YSeF (P4/nmm)

YSeF was derived from YOF (P4/nmm) by replacing O by Se.

The geometry is from HSE06 (our DFT code, 420 eV cutoff) under symmetry constraints. Single-point runs followed with TPSS (VASP). Values from r2SCAN (our DFT code) and the machine-learned potential SevenNet-l3i5 follow a separate relaxation.

Computing times, on virtual CPUs of a shared AMD EPYC server
Method | k-points | One run
HSE06 (our DFT code) | 9×9×7 | 32 s on 8 CPUs
HSE06 (VASP) | 4×4×3 | not given
r2SCAN (our DFT code) | 9×9×7 | 34 s on 1 CPU
TPSS (VASP) | 9×9×7 | not given
TASK (VASP) | 9×9×7 | not given
B3LYP (VASP) | 4×4×3 | not given
SevenNet-l3i5 | n/a | under 1 s on 1 CPU
One run is the wall time to compute the 6-atom cell from scratch, at fixed geometry with those k-points, plus any analysis of its bands, orbitals and charges, which differs between methods. Semilocal runs correct the energies, forces and stresses of HSE06 (VASP) and B3LYP (VASP) for a coarse k-mesh, and a single run's time leaves them out.

A machine-learned potential finds that this structure, once disturbed, distorts and gains at least 388 meV per atom.

The crystal is tetragonal, P4/nmm (No. 129, origin choice 1), with a = 4.564 Å, c = 6.134 Å. Its sites are Se 2a (0, 0, 0); F 2b (0, 0, 1/2); Y 2c (1/2, 0, 0.262). Y has 4 F at 2.71 and 4 Se at 2.79 Å.

Property | Method and value
Band gap (eV) | HSE06 gives 2.09, r2SCAN gives 1.56, TPSS gives 1.48
Formation energy (eV/atom) | HSE06 gives −2.638, r2SCAN gives −2.710, SevenNet-l3i5 gives −2.441
Volume per atom (Å³) | HSE06 gives 21.29, r2SCAN gives 21.20, SevenNet-l3i5 gives 20.96
Harmonic-mean electron mass (m_e) | r2SCAN gives 0.719
Highest TO phonon at Γ (cm⁻¹) | SevenNet-l3i5 gives 266

In HSE06 the gap is indirect; the valence edge is mainly Se p and Y d. TASK in the program VASP disagrees on the harmonic-mean electron mass, giving 1.444 m_e.

At 0 K, PBEsol in our DFT code finds it unstable, with imaginary vibration at the zone centre (down to 138i cm⁻¹).